Relaxed structures: AgTe

The crystal structure of AgTe was changed from Pnma to NiAs type or zinc blende. The composition was held, and the atoms and the lattice relaxed within each structure's symmetry.

AgTe (P63/mmc), relaxed in PBE (VASP):
{"group": "P6_3/mmc", "cell": {"a": 4.49, "c": 5.832}, "sites": [["Ag", "2a", 0, 0, 0], ["Te", "2c", "1/3", "2/3", 0.25]]}
